Crystal record: NiTlFeO4 (Pnma)

The starting structure is that of AgCuVO4 (Pnma), with V replaced by Ni, Cu replaced by Fe, and Ag replaced by Tl.

Method
VASP relaxed the atoms and the lattice in PBE+U, with PBE PAW potentials (O, Fe_pv, Ni_pv, Tl_d), a 520 eV cutoff, Gaussian smearing of 0.05 eV, U = 5.3 eV on Fe d, U = 6.2 eV on Ni d and 2×4×4 k-points along the computed cell's own vectors. r2SCAN was run once at that geometry, with no U, from the same starting spins. The spins are collinear and spin–orbit coupling is left out, so no moment has an orbital part. An atom's moment is the part within a sphere round it, so the atoms' moments needn't add up to the cell's. In a test, such moments on V to Ni lay typically 0.2 to 0.4 μB from measured ordered moments. In a test, a search of spin orders like the one below ended with antiparallel spins for three in four known antiferromagnets, and with parallel ones for seven in eight ferromagnets.

Computing times, on virtual CPUs of a shared Intel Xeon server
Method | k-points | Work | Runs | Total CPU time
PBE+U (VASP) | 2×4×4 | 1 cell of 28 atoms, relaxed | 12 | 14 h
r2SCAN (VASP) | 2×4×4 | 1 cell of 28 atoms, fixed geometry | 1 | 3.7 h
A total includes any relaxation, mostly from another method's geometry, and further runs for band edges, spin states, other properties or references, whose cells and meshes can differ.

The PBE+U formation energy is against the pure elements, each relaxed by the same method but with no U on Fe or Ni. It includes the fitted corrections of Wang et al. (2021) that the Materials Project uses: −0.687 eV for each O, −2.256 eV for each Fe and −2.541 eV for each Ni. In a test on known compounds, such values lay typically 0.05 eV per atom from measured enthalpies, and over 0.18 in one case of ten. It doesn't show whether the crystal is stable against other compounds.

Results
Property | Method and value
Net spin moment of the 28-atom cell | PBE+U gives 0.00 μB, r2SCAN gives 0.01 μB
Formation energy | PBE+U gives −1.235 eV/atom
Volume | PBE+U gives 11.76 Å³ per atom

In PBE+U the state given has antiparallel spins that cancel, and a gap at the computed k-points. Its spins started with sizes of 5 μB on Fe and 1 μB on Ni. The crystal was first relaxed from a start with parallel spins, and two other patterns of signs were then tried at that geometry. The lower lay 38 meV per atom of Fe or Ni below the first state, so it was relaxed in its turn and is the one given. The first had parallel spins, with a net moment of 28.00 μB for this cell. An order that wasn't tried may lie lower. The relaxation kept the symmetry of the atoms and their starting spins. Any distortions of under 0.02 Å were then averaged out.

Structure
The crystal is orthorhombic (Pnma). Its 28-atom cell in POSCAR format:
NiTlFeO4
1.0
9.7845 0 0
0 6.2283 0
0 0 5.4027
O Fe Ni Tl
16 4 4 4
Direct
0.9148 0.75 0.8326
0.5852 0.25 0.3326
0.0852 0.25 0.1674
0.4148 0.75 0.6674
0.939 0.25 0.7436
0.561 0.75 0.2436
0.061 0.75 0.2564
0.439 0.25 0.7564
0.6784 0.5207 0.6962
0.8216 0.4793 0.1962
0.3216 0.0207 0.3038
0.1784 0.9793 0.8038
0.3216 0.4793 0.3038
0.1784 0.5207 0.8038
0.6784 0.9793 0.6962
0.8216 0.0207 0.1962
0.5 0 0.5
0 0 0
0.5 0.5 0.5
0 0.5 0
0.7181 0.75 0.975
0.7819 0.25 0.475
0.2819 0.25 0.025
0.2181 0.75 0.525
0.846 0.75 0.4608
0.654 0.25 0.9608
0.154 0.25 0.5392
0.346 0.75 0.0392

Spin moments in μB, in the same order of atoms:
PBE+U: −0.17 0.17 −0.17 0.17 −0.14 0.14 −0.14 0.14 0.07 −0.07 0.07 −0.07 0.07 −0.07 0.07 −0.07 4.30 −4.30 4.30 −4.30 −1.76 1.76 −1.76 1.76 −0.01 0.01 −0.01 0.01
r2SCAN: 0.22 −0.22 0.22 −0.22 0.17 −0.17 0.17 −0.17 −0.09 0.09 −0.09 0.09 −0.09 0.09 −0.09 0.09 −4.12 4.12 −4.12 4.12 1.61 −1.61 1.61 −1.61 0.02 −0.02 0.02 −0.02